Computed properties of MgAl3Si8 (R-3m)

MgAl3Si8 was built from MgSi2 (R-3m) by replacing 75% of the Mg by Al in an ordered pattern.

How was it computed?
We optimised the atoms and lattice with plane-wave PBEsol in VASP, keeping the symmetry. For comparison we relaxed it with the machine-learned potential PET-OMat-S and r2SCAN (VASP).

Computing times, on virtual CPUs of a shared server
Method | k-points | One run
PBEsol (VASP) | 5×5×5 | 52 s on 1 CPU
r2SCAN (VASP) | 5×5×5 | 2.4 min on 1 CPU
PET-OMat-S | n/a | under 1 s on 1 CPU
One run is the wall time to compute the 12-atom cell from scratch, at fixed geometry with those k-points, plus any analysis of its bands, orbitals and charges, which differs between methods.

The density of states is a broadened average over interpolated bands, and can be 20% or more from the value at the Fermi level itself.

Where are the atoms?
data_MgAl3Si8
_symmetry_space_group_name_H-M 'R-3m'
_symmetry_Int_Tables_number 166
_cell_length_a 7.307
_cell_length_b 7.307
_cell_length_c 13.751
_cell_angle_alpha 90
_cell_angle_beta 90
_cell_angle_gamma 120
loop_
_atom_site_label
_atom_site_fract_x
_atom_site_fract_y
_atom_site_fract_z
Al1 0 0.5 0.5
Mg1 0 0 0.5
Si1 0.1647 0.3295 0.0416
Si2 0 0 0.2906

What is known of its stability?
At 0 K, PBEsol finds no imaginary vibration at the zone centre. In PBEsol it is unstable against its elements.

What does the calculation predict?
Property | Method and value
Formation energy (eV/atom) | PBEsol gives 0.141, PET-OMat-S gives 0.191, r2SCAN gives 0.240
Volume per atom (Å³) | PBEsol gives 17.66, PET-OMat-S gives 18.13, r2SCAN gives 17.78
Bulk modulus (GPa) | PBEsol gives 77, PET-OMat-S gives 68
Density of states within 0.4 eV of E_F (states/eV per atom) | PBEsol gives 0.29, r2SCAN gives 0.26
Shear modulus (GPa) | PBEsol gives 47, PET-OMat-S gives 29
Debye temperature from elasticity (K) | PBEsol gives 541, PET-OMat-S gives 431

It has no band gap in PBEsol.